Relaxed structures: Sc2Ni2Sn

One point defect at a time was put into Sc2Ni2Sn: Sn-on-Ni antisite; Sn vacancy. The perfect cell has 30 atoms. Its lattice was held, and the atoms relaxed.

A neutral Sn-on-Ni antisite in Sc2Ni2Sn (P4/mbm), 30-atom cell, relaxed in PBEsol (VASP):
{"group": "Amm2", "cell": {"a": 10.068, "b": 9.911, "c": 9.911}, "sites": [["Ni", "2a", 0, 0, 0.1258], ["Ni", "4c", 0.3165, 0, 0.8758], ["Ni", "4c", 0.3255, 0, 0.1243], ["Ni", "4d", 0, 0.1244, 0.4986], ["Ni", "8f", 0.3502, 0.124, 0.4991], ["Sc", "2b", 0.5, 0, 0.322], ["Sc", "2b", 0.5, 0, 0.6804], ["Sc", "4c", 0.1714, 0, 0.3335], ["Sc", "4c", 0.176, 0, 0.6521], ["Sc", "4e", 0.5, 0.1603, 0.0003], ["Sc", "8f", 0.1783, 0.1828, 0.0072], ["Sn", "2a", 0, 0, 0.876], ["Sn", "4d", 0, 0.2364, 0.2446], ["Sn", "8f", 0.3359, 0.2479, 0.753]]}

A neutral Sn vacancy in Sc2Ni2Sn (P4/mbm), 30-atom cell, relaxed in PBEsol (VASP):
{"group": "P4/m", "cell": {"a": 7.008, "c": 10.068}, "sites": [["Ni", "4j", 0.1322, 0.3934, 0], ["Ni", "8l", 0.1233, 0.3772, 0.3292], ["Sc", "4k", 0.1712, 0.6684, 0.5], ["Sc", "8l", 0.1687, 0.6784, 0.1648], ["Sn", "1c", 0.5, 0.5, 0], ["Sn", "2g", 0, 0, 0.335], ["Sn", "2h", 0.5, 0.5, 0.3305]]}
